Sc2ZnHfO6 (R3)

Sc2ZnHfO6 was derived from Sc2ZnSnO6 (R3; itself made from BiFeO3 by substitution) by replacing Sn by Hf.

Method
We optimised the atoms and lattice with plane-wave r2SCAN in our DFT code, keeping the symmetry. For comparison we relaxed it with the hybrid HSE06 (VASP), PBEsol (VASP) and LDA+U (our DFT code; an effective U of 7.5 eV on Zn d (orthogonalised atomic orbitals)).

Computing times, on virtual CPUs of a shared AMD EPYC server
Method | k-points | One run
r2SCAN (our DFT code) | 6×6×6 | 46 s on 1 CPU
PBEsol (VASP) | 6×6×6 | not given
LDA+U (our DFT code) | 6×6×6 | 20 s on 1 CPU
r2SCAN+D3(BJ) (our DFT code) | 6×6×6 | 33 s on 1 CPU
DD-r2SCANH (VASP) | 3×3×3 | not given
HSE06 (VASP) | 3×3×3 | not given
One run is the wall time to compute the 10-atom cell from scratch, at fixed geometry with those k-points, plus any analysis of its bands, orbitals and charges, which differs between methods. One run of DD-r2SCANH (VASP) leaves out the run for its permittivity. Semilocal runs correct the energies, forces and stresses of HSE06 (VASP) for a coarse k-mesh, and a single run's time leaves them out.

The HSE06 k-mesh is coarse, which can put its gap about 0.05 eV off.

Structure
The crystal is trigonal (R3). Its primitive cell in extended XYZ format, in Å:
10
Lattice="-4.7576 2.6592 1.5353 -4.7576 0 -3.0706 -4.7576 -2.6592 1.5353" pbc="T T T"
O -6.402 -0.801 -1.715
O -6.402 1.886 0.164
O -6.402 -1.085 1.551
O -8.828 0.828 -1.406
O -8.828 0.804 1.42
O -8.828 -1.632 -0.014
Sc -3.155 0 0
Sc -10.278 0 0
Zn -7.147 0 0
Hf -0.154 0 0

Hf has 6 O at 2.02 to 2.17 Å; Sc has 6 O at 2.06 to 2.18 Å; Zn has 6 O at 2.03 to 2.34 Å.

Stability
At 0 K, r2SCAN finds no imaginary vibration at the zone centre.

Properties
Property | r2SCAN | HSE06 | PBEsol | LDA+U
Band gap (eV) | 4.78 | 6.07 | 4.21 | 4.36
Formation energy (eV/atom) | −3.330 | −3.263 | −3.160 | n/a
Volume per atom (Å³) | 11.65 | 11.68 | 11.54 | 11.20
Mean static permittivity | 19.8 | n/a | 20.5 | 19.2
Bulk modulus (GPa) | n/a | n/a | 175 | 191
Harmonic-mean electron mass (m_e) | 1.566 | 1.351 | 1.458 | 1.453

In r2SCAN the gap is indirect; the valence edge is mainly O p; the conduction edge is mainly Sc d and Hf d.